Relaxed structures: VCrCl6

A uniaxial stress strained a sheet of VCrCl6 in its plane, at right angles to a shortest lattice vector. Positive strain is tensile. The atoms and the rest of the lattice relaxed, so that the only stress is the imposed one.

A sheet of VCrCl6, spin-polarized, relaxed in PBE (SIESTA) (doubtful: the cells may differ in a second way, such as a distortion that only some of them made, so their differences needn't come from the stated change):
8
Lattice="0 6.1142 0 -5.295 -3.0571 0 0 0 15.6961" pbc="T T F"
Cl -5.175 -0.901 6.495
Cl -3.717 2.126 6.495
Cl -1.772 4.932 6.495
V -3.555 -2.024 7.848
Cr -0.025 4.09 7.848
Cl -3.717 -0.059 9.202
Cl -5.175 2.968 9.202
Cl -1.772 3.249 9.202

A sheet of VCrCl6, -1% uniaxial strain in its plane, at right angles to a shortest lattice vector, spin-polarized, relaxed in PBEsol (VASP) (doubtful: the cells may differ in a second way, such as a distortion that only some of them made, so their differences needn't come from the stated change):
8
Lattice="0 6.0254 0 -5.1291 -3.0127 0 0 0 15.6961" pbc="T T F"
Cl -5.027 -0.895 6.518
Cl -3.567 2.072 6.522
Cl -1.72 4.849 6.493
V -3.475 -1.994 7.848
Cr -0.027 4.031 7.848
Cl -3.567 -0.036 9.174
Cl -5.027 2.932 9.178
Cl -1.72 3.213 9.204

A sheet of VCrCl6, -1% uniaxial strain in its plane, at right angles to a shortest lattice vector, spin-polarized, relaxed in PBE (SIESTA) (doubtful: the cells may differ in a second way, such as a distortion that only some of them made, so their differences needn't come from the stated change):
8
Lattice="0 6.1584 0 -5.2421 -3.0792 0 0 0 15.6961" pbc="T T F"
Cl -5.122 -0.905 6.493
Cl -3.659 2.123 6.501
Cl -1.757 4.931 6.471
V -3.557 -2.038 7.848
Cr -0.028 4.12 7.848
Cl -3.659 -0.041 9.195
Cl -5.122 2.987 9.203
Cl -1.757 3.309 9.225

A sheet of VCrCl6, -0.5% uniaxial strain in its plane, at right angles to a shortest lattice vector, spin-polarized, relaxed in PBEsol (VASP) (doubtful: the cells may differ in a second way, such as a distortion that only some of them made, so their differences needn't come from the stated change):
8
Lattice="0 6.0155 0 -5.155 -3.0078 0 0 0 15.6961" pbc="T T F"
Cl -5.047 -0.895 6.518
Cl -3.59 2.068 6.522
Cl -1.729 4.84 6.495
V -3.488 -1.991 7.848
Cr -0.03 4.024 7.848
Cl -3.59 -0.034 9.174
Cl -5.047 2.928 9.179
Cl -1.729 3.209 9.201

A sheet of VCrCl6, -0.5% uniaxial strain in its plane, at right angles to a shortest lattice vector, spin-polarized, relaxed in PBE (SIESTA) (doubtful: the cells may differ in a second way, such as a distortion that only some of them made, so their differences needn't come from the stated change):
8
Lattice="0 6.1477 0 -5.2686 -3.0739 0 0 0 15.6961" pbc="T T F"
Cl -5.142 -0.905 6.494
Cl -3.683 2.118 6.501
Cl -1.766 4.922 6.474
V -3.57 -2.035 7.848
Cr -0.031 4.113 7.848
Cl -3.683 -0.04 9.195
Cl -5.142 2.983 9.202
Cl -1.766 3.304 9.222

A sheet of VCrCl6, +0.5% uniaxial strain in its plane, at right angles to a shortest lattice vector, spin-polarized, relaxed in PBEsol (VASP) (doubtful: the cells may differ in a second way, such as a distortion that only some of them made, so their differences needn't come from the stated change):
8
Lattice="0 5.9954 0 -5.2068 -2.9977 0 0 0 15.6961" pbc="T T F"
Cl -5.088 -0.895 6.518
Cl -3.638 2.059 6.524
Cl -1.746 4.822 6.502
V -3.515 -1.984 7.848
Cr -0.036 4.011 7.848
Cl -3.638 -0.032 9.172
Cl -5.088 2.922 9.178
Cl -1.746 3.2 9.195

A sheet of VCrCl6, +0.5% uniaxial strain in its plane, at right angles to a shortest lattice vector, spin-polarized, relaxed in PBE (SIESTA) (doubtful: the cells may differ in a second way, such as a distortion that only some of them made, so their differences needn't come from the stated change):
8
Lattice="0 6.1271 0 -5.3215 -3.0635 0 0 0 15.6961" pbc="T T F"
Cl -5.184 -0.906 6.494
Cl -3.731 2.108 6.503
Cl -1.784 4.904 6.479
V -3.599 -2.028 7.848
Cr -0.037 4.099 7.848
Cl -3.731 -0.037 9.193
Cl -5.184 2.977 9.202
Cl -1.784 3.294 9.217

A sheet of VCrCl6, +1% uniaxial strain in its plane, at right angles to a shortest lattice vector, spin-polarized, relaxed in PBEsol (VASP) (doubtful: the cells may differ in a second way, such as a distortion that only some of them made, so their differences needn't come from the stated change):
8
Lattice="0 5.985 0 -5.2327 -2.9925 0 0 0 15.6961" pbc="T T F"
Cl -5.108 -0.895 6.518
Cl -3.662 2.054 6.524
Cl -1.755 4.814 6.505
V -3.528 -1.981 7.848
Cr -0.039 4.004 7.848
Cl -3.662 -0.031 9.172
Cl -5.108 2.918 9.178
Cl -1.755 3.194 9.191

A sheet of VCrCl6, +1% uniaxial strain in its plane, at right angles to a shortest lattice vector, spin-polarized, relaxed in PBE (SIESTA) (doubtful: the cells may differ in a second way, such as a distortion that only some of them made, so their differences needn't come from the stated change):
8
Lattice="0 6.1163 0 -5.348 -3.0582 0 0 0 15.6961" pbc="T T F"
Cl -5.205 -0.906 6.494
Cl -3.755 2.103 6.503
Cl -1.792 4.895 6.481
V -3.613 -2.024 7.848
Cr -0.04 4.092 7.848
Cl -3.755 -0.035 9.193
Cl -5.205 2.973 9.202
Cl -1.792 3.288 9.215

A sheet of VCrCl6, +1% uniaxial strain in its plane, at right angles to a shortest lattice vector, other dimensions held, spin-polarized, relaxed in PBEsol (VASP) (doubtful: the cells may differ in a second way, such as a distortion that only some of them made, so their differences needn't come from the stated change):
8
Lattice="0 5.9824 0 -5.2327 -2.9912 0 0 0 15.6961" pbc="T T F"
Cl -5.118 -0.877 6.506
Cl -3.695 2.104 6.503
Cl -1.748 4.862 6.536
V -3.479 -1.98 7.848
Cr -0.016 4.002 7.848
Cl -3.695 -0.082 9.193
Cl -5.118 2.9 9.19
Cl -1.748 3.143 9.16

A sheet of VCrCl6, +1% uniaxial strain in its plane, at right angles to a shortest lattice vector, other dimensions held, spin-polarized, relaxed in PBE (SIESTA) (doubtful: the cells may differ in a second way, such as a distortion that only some of them made, so their differences needn't come from the stated change):
8
Lattice="0 6.1142 0 -5.348 -3.0571 0 0 0 15.6961" pbc="T T F"
Cl -5.217 -0.883 6.484
Cl -3.794 2.163 6.482
Cl -1.785 4.954 6.512
V -3.547 -2.024 7.848
Cr -0.019 4.091 7.848
Cl -3.794 -0.097 9.214
Cl -5.217 2.95 9.212
Cl -1.785 3.227 9.184
